Crystal record: KNa4AuSb2 (R-3m)

KNa4AuSb2 was modelled from K5CuSb2 (R-3m) by replacing 80% of the K by Na in an ordered pattern, then replacing Cu by Au.

Method
Structure relaxed by PBEsol in the program GPAW. Also run on that structure: the hybrid HSE03 (VASP) and PBEsol+SOC (VASP).

Computing times, on virtual CPUs of a shared server
Method | k-points | One run
PBEsol (GPAW) | 6×6×6 | 2.8 min on 8 CPUs
PBEsol+SOC (VASP) | 6×6×6 | not given
r2SCAN (VASP) | 6×6×6 | not given
HSE03 (VASP) | 3×3×3 | not given
One run is the wall time to compute the 8-atom cell from scratch, at fixed geometry with those k-points, plus any analysis of its bands, orbitals and charges, which differs between methods.

The HSE03 k-mesh misses a band edge, which was reached by a step of 0.48 eV along the PBEsol bands. In PBEsol, the conduction edge lies off the points of symmetry and was only roughly located, which at times puts the electron mass 10% or more off.

Properties
Property | Method and value
Band gap (eV) | PBEsol gives 0.39, HSE03 gives 0.75, PBEsol+SOC gives 0.16
Formation energy (eV/atom) | PBEsol gives −0.437
Volume per atom (Å³) | PBEsol gives 28.73
Harmonic-mean electron mass (m_e) | PBEsol gives 0.511
Harmonic-mean hole mass (m_e) | PBEsol gives 0.35

In PBEsol the gap is indirect; the valence edge is mainly Sb p; the conduction edge is mainly Au p, Sb p and Na s. Local-orbital PBE+D3(BJ) in the program CP2K has no result, as its relaxation didn't settle in 14 steps.

Stability
At 0 K, the machine-learned potential SevenNet-0+D3(BJ) finds it unstable, with imaginary vibration in a supercell of 32 atoms (down to 30i cm⁻¹).

Structure
The crystal is trigonal (R-3m). Its primitive cell in POSCAR format:
KNa4AuSb2
1.0
-5.3237 0 0
2.6618 -4.6104 0
2.6618 1.5368 9.3641
K Na Au Sb
1 4 1 2
Direct
0 0.5 0.5
0.7457 0.3729 0.1186
0.2543 0.6271 0.8814
0.4605 0.2302 0.6907
0.5395 0.7698 0.3093
0 0 0
0.1867 0.0933 0.28
0.8133 0.9067 0.72